Relaxed structures: TiTa5Al2C4

The amount of Si in TiTa5Al2C4 was varied, by putting it in place of one C atom (next to 3 Ta and 3 Ti) in cells of 48 and 12 atoms. In each cell the atoms and the lattice relaxed.

TiTa5Al2C4 (P-3m1), relaxed in N12 (VASP):
{"group": "P-3m1", "cell": {"a": 3.06, "c": 18.84}, "sites": [["Al", "2c", 0, 0, 0.2472], ["C", "2d", "1/3", "2/3", 0.569], ["C", "2d", "1/3", "2/3", 0.9338], ["Ta", "1b", 0, 0, 0.5], ["Ta", "2d", "1/3", "2/3", 0.1287], ["Ta", "2d", "1/3", "2/3", 0.3653], ["Ti", "1a", 0, 0, 0]]}

TiTa5Al2C4 (P-3m1), relaxed in r2SCAN+SOC (our DFT code):
{"group": "P-3m1", "cell": {"a": 3.083, "c": 19.014}, "sites": [["Al", "2c", 0, 0, 0.2476], ["C", "2d", "1/3", "2/3", 0.5688], ["C", "2d", "1/3", "2/3", 0.9329], ["Ta", "1b", 0, 0, 0.5], ["Ta", "2d", "1/3", "2/3", 0.1305], ["Ta", "2d", "1/3", "2/3", 0.3645], ["Ti", "1a", 0, 0, 0]]}

Si substituting for C (next to 3 Ta and 3 Ti) in TiTa5Al2C4 (P-3m1), 6.25% Si, relaxed in r2SCAN (our DFT code):
{"group": "P3m1", "cell": {"a": 6.215, "c": 19.091}, "sites": [["Al", "1c", "2/3", "1/3", 0.2524], ["Al", "1c", "2/3", "1/3", 0.7506], ["Al", "3d", 0.1653, 0.3306, 0.751], ["Al", "3d", 0.1702, 0.3404, 0.2498], ["C", "1a", 0, 0, 0.4325], ["C", "1b", "1/3", "2/3", 0.5691], ["C", "1b", "1/3", "2/3", 0.9284], ["C", "3d", 0.0004, 0.5002, 0.0674], ["C", "3d", 0.3335, 0.1668, 0.5691], ["C", "3d", 0.3362, 0.1681, 0.9305], ["C", "3d", 0.5003, 0.0006, 0.4324], ["Si", "1a", 0, 0, 0.0657], ["Ta", "1a", 0, 0, 0.6348], ["Ta", "1a", 0, 0, 0.8687], ["Ta", "1b", "1/3", "2/3", 0.1295], ["Ta", "1b", "1/3", "2/3", 0.3671], ["Ta", "1c", "2/3", "1/3", 0.5007], ["Ta", "3d", 0.0001, 0.5, 0.6352], ["Ta", "3d", 0.1666, 0.3332, 0.5007], ["Ta", "3d", 0.3326, 0.1663, 0.3664], ["Ta", "3d", 0.3543, 0.1771, 0.1365], ["Ta", "3d", 0.5015, 0.0031, 0.8663], ["Ti", "1c", "2/3", "1/3", 0.9996], ["Ti", "3d", 0.1762, 0.3524, 0.9949]]}

Si substituting for C (next to 3 Ta and 3 Ti) in TiTa5Al2C4 (P-3m1), 6.25% Si, relaxed in PBEsol (our DFT code):
{"group": "P3m1", "cell": {"a": 6.188, "c": 19.0}, "sites": [["Al", "1c", "2/3", "1/3", 0.2524], ["Al", "1c", "2/3", "1/3", 0.7507], ["Al", "3d", 0.1654, 0.3307, 0.7513], ["Al", "3d", 0.1696, 0.3392, 0.2496], ["C", "1a", 0, 0, 0.4323], ["C", "1b", "1/3", "2/3", 0.5694], ["C", "1b", "1/3", "2/3", 0.9285], ["C", "3d", 0.0002, 0.5001, 0.0669], ["C", "3d", 0.3335, 0.1668, 0.5694], ["C", "3d", 0.3359, 0.1679, 0.931], ["C", "3d", 0.5003, 0.0005, 0.4323], ["Si", "1a", 0, 0, 0.0646], ["Ta", "1a", 0, 0, 0.6347], ["Ta", "1a", 0, 0, 0.8694], ["Ta", "1b", "1/3", "2/3", 0.1291], ["Ta", "1b", "1/3", "2/3", 0.3673], ["Ta", "1c", "2/3", "1/3", 0.5007], ["Ta", "3d", 0.0001, 0.5, 0.635], ["Ta", "3d", 0.1666, 0.3332, 0.5008], ["Ta", "3d", 0.3327, 0.1663, 0.3667], ["Ta", "3d", 0.3545, 0.1773, 0.1359], ["Ta", "3d", 0.5017, 0.0034, 0.8669], ["Ti", "1c", "2/3", "1/3", 0.9998], ["Ti", "3d", 0.177, 0.354, 0.9947]]}

Si substituting for C (next to 3 Ta and 3 Ti) in TiTa5Al2C4 (P-3m1), 6.25% Si, relaxed in N12 (VASP):
{"group": "P3m1", "cell": {"a": 6.165, "c": 18.919}, "sites": [["Al", "1c", "2/3", "1/3", 0.2519], ["Al", "1c", "2/3", "1/3", 0.7508], ["Al", "3d", 0.1654, 0.3308, 0.7513], ["Al", "3d", 0.1686, 0.3372, 0.2497], ["C", "1a", 0, 0, 0.4325], ["C", "1b", "1/3", "2/3", 0.5693], ["C", "1b", "1/3", "2/3", 0.9284], ["C", "3d", 0.3335, 0.1668, 0.5693], ["C", "3d", 0.3358, 0.1679, 0.9315], ["C", "3d", 0.5, 0, 0.0667], ["C", "3d", 0.5002, 0.0004, 0.4324], ["Si", "1a", 0, 0, 0.0633], ["Ta", "1a", 0, 0, 0.6339], ["Ta", "1a", 0, 0, 0.8706], ["Ta", "1b", "1/3", "2/3", 0.1282], ["Ta", "1b", "1/3", "2/3", 0.3681], ["Ta", "1c", "2/3", "1/3", 0.5008], ["Ta", "3d", 0.0001, 0.5, 0.6342], ["Ta", "3d", 0.1666, 0.3332, 0.5009], ["Ta", "3d", 0.3329, 0.1665, 0.3677], ["Ta", "3d", 0.3541, 0.177, 0.1347], ["Ta", "3d", 0.5018, 0.0035, 0.8679], ["Ti", "1c", "2/3", "1/3", 0.9997], ["Ti", "3d", 0.1776, 0.3553, 0.9946]]}

Si substituting for C (next to 3 Ta and 3 Ti) in TiTa5Al2C4 (P-3m1), 6.25% Si, relaxed in r2SCAN+SOC (our DFT code):
{"group": "P3m1", "cell": {"a": 6.212, "c": 19.084}, "sites": [["Al", "1c", "2/3", "1/3", 0.2525], ["Al", "1c", "2/3", "1/3", 0.7506], ["Al", "3d", 0.1653, 0.3307, 0.751], ["Al", "3d", 0.1702, 0.3403, 0.2499], ["C", "1a", 0, 0, 0.4325], ["C", "1b", "1/3", "2/3", 0.5691], ["C", "1b", "1/3", "2/3", 0.9284], ["C", "3d", 0.0004, 0.5002, 0.0674], ["C", "3d", 0.3335, 0.1667, 0.5691], ["C", "3d", 0.3362, 0.1681, 0.9304], ["C", "3d", 0.5003, 0.0006, 0.4324], ["Si", "1a", 0, 0, 0.0657], ["Ta", "1a", 0, 0, 0.6348], ["Ta", "1a", 0, 0, 0.8687], ["Ta", "1b", "1/3", "2/3", 0.1295], ["Ta", "1b", "1/3", "2/3", 0.3671], ["Ta", "1c", "2/3", "1/3", 0.5007], ["Ta", "3d", 0.0001, 0.5, 0.6351], ["Ta", "3d", 0.1666, 0.3333, 0.5007], ["Ta", "3d", 0.3326, 0.1663, 0.3664], ["Ta", "3d", 0.3544, 0.1772, 0.1365], ["Ta", "3d", 0.5015, 0.0031, 0.8663], ["Ti", "1c", "2/3", "1/3", 0.9995], ["Ti", "3d", 0.1762, 0.3523, 0.9949]]}

Si substituting for C (next to 3 Ta and 3 Ti) in TiTa5Al2C4 (P-3m1), 6.25% Si, relaxed in HSE06 (our DFT code):
{"group": "P3m1", "cell": {"a": 6.198, "c": 19.051}, "sites": [["Al", "1c", "2/3", "1/3", 0.2522], ["Al", "1c", "2/3", "1/3", 0.7508], ["Al", "3d", 0.1653, 0.3307, 0.7512], ["Al", "3d", 0.1701, 0.3401, 0.2496], ["C", "1a", 0, 0, 0.4326], ["C", "1b", "1/3", "2/3", 0.569], ["C", "1b", "1/3", "2/3", 0.9291], ["C", "3d", 0.0004, 0.5002, 0.0667], ["C", "3d", 0.3335, 0.1668, 0.569], ["C", "3d", 0.3364, 0.1682, 0.9312], ["C", "3d", 0.5003, 0.0006, 0.4325], ["Si", "1a", 0, 0, 0.0652], ["Ta", "1a", 0, 0, 0.6347], ["Ta", "1a", 0, 0, 0.8693], ["Ta", "1b", "1/3", "2/3", 0.1292], ["Ta", "1b", "1/3", "2/3", 0.3672], ["Ta", "1c", "2/3", "1/3", 0.5007], ["Ta", "3d", 0.0001, 0.5, 0.635], ["Ta", "3d", 0.1666, 0.3331, 0.5007], ["Ta", "3d", 0.3327, 0.1663, 0.3665], ["Ta", "3d", 0.3542, 0.1771, 0.1361], ["Ta", "3d", 0.5016, 0.0032, 0.8667], ["Ti", "1c", "2/3", "1/3", 0.9996], ["Ti", "3d", 0.1766, 0.3533, 0.9949]]}

Si substituting for C (next to 3 Ta and 3 Ti) in TiTa5Al2C4 (P-3m1), 25% Si, relaxed in r2SCAN (our DFT code):
12
Lattice="3.0615 0 0 -1.5308 2.6514 0 0 0 20.6468" pbc="T T T"
Si 1.531 0.884 1.379
Ta 0 1.768 3.416
Al 0 0 5.62
Ta 0 1.768 7.862
C 1.531 0.884 9.136
Ta 0 0 10.449
C 0 1.768 11.767
Ta 1.531 0.884 13.045
Al 0 0 15.273
Ta 1.531 0.884 17.521
C 0 1.768 18.799
Ti 0 0 19.937

Si substituting for C (next to 3 Ta and 3 Ti) in TiTa5Al2C4 (P-3m1), 25% Si, relaxed in PBEsol (our DFT code):
12
Lattice="3.0476 0 0 -1.5238 2.6393 0 0 0 20.5617" pbc="T T T"
Si 1.524 0.88 1.365
Ta 0 1.76 3.398
Al 0 0 5.595
Ta 0 1.76 7.834
C 1.524 0.88 9.095
Ta 0 0 10.406
C 0 1.76 11.723
Ta 1.524 0.88 12.988
Al 0 0 15.213
Ta 1.524 0.88 17.457
C 0 1.76 18.721
Ti 0 0 19.856

Si substituting for C (next to 3 Ta and 3 Ti) in TiTa5Al2C4 (P-3m1), 25% Si, relaxed in N12 (VASP):
12
Lattice="3.0383 0 0 -1.5192 2.6313 0 0 0 20.4126" pbc="T T T"
Si 1.519 0.877 1.34
Ta 0 1.754 3.351
Al 0 0 5.539
Ta 0 1.754 7.781
C 1.519 0.877 9.024
Ta 0 0 10.327
C 0 1.754 11.635
Ta 1.519 0.877 12.882
Al 0 0 15.111
Ta 1.519 0.877 17.358
C 0 1.754 18.597
Ti 0 0 19.736

Si substituting for C (next to 3 Ta and 3 Ti) in TiTa5Al2C4 (P-3m1), 25% Si, relaxed in r2SCAN+SOC (our DFT code):
12
Lattice="3.0605 0 0 -1.5302 2.6505 0 0 0 20.6391" pbc="T T T"
Si 1.53 0.883 1.38
Ta 0 1.767 3.416
Al 0 0 5.618
Ta 0 1.767 7.86
C 1.53 0.883 9.133
Ta 0 0 10.445
C 0 1.767 11.762
Ta 1.53 0.883 13.039
Al 0 0 15.266
Ta 1.53 0.883 17.513
C 0 1.767 18.792
Ti 0 0 19.929

Si substituting for C (next to 3 Ta and 3 Ti) in TiTa5Al2C4 (P-3m1), 25% Si, relaxed in HSE06 (our DFT code):
12
Lattice="3.0561 0 0 -1.528 2.6467 0 0 0 20.5843" pbc="T T T"
Si 1.528 0.882 1.37
Ta 0 1.764 3.397
Al 0 0 5.598
Ta 0 1.764 7.841
C 1.528 0.882 9.108
Ta 0 0 10.415
C 0 1.764 11.728
Ta 1.528 0.882 13
Al 0 0 15.228
Ta 1.528 0.882 17.478
C 0 1.764 18.756
Ti 0 0 19.879
